Relaxed structures: MoP

Films of MoP with (11-20) faces were cut to different thicknesses. Each has the bulk's composition, and bare surfaces. The in-plane lattice was held at the bulk's, and all atoms relaxed.

The (11-20) surface of MoP (P-6m2), 11.2 Å film, relaxed in PBEsol (GPAW):
14
Lattice="3.1733 0 0 0 5.5607 0 0 0 22.6268" pbc="T T F"
P 1.587 0.839 6.364
Mo 0 2.64 6.745
Mo 0 0.061 8.121
P 1.587 3.763 8.081
P 1.587 0.97 9.704
Mo 0 2.815 9.697
Mo 0 0.041 11.313
P 1.587 3.734 11.313
P 1.587 0.97 12.923
Mo 0 2.815 12.93
Mo 0 0.061 14.506
P 1.587 3.763 14.545
Mo 0 2.64 15.882
P 1.587 0.839 16.263
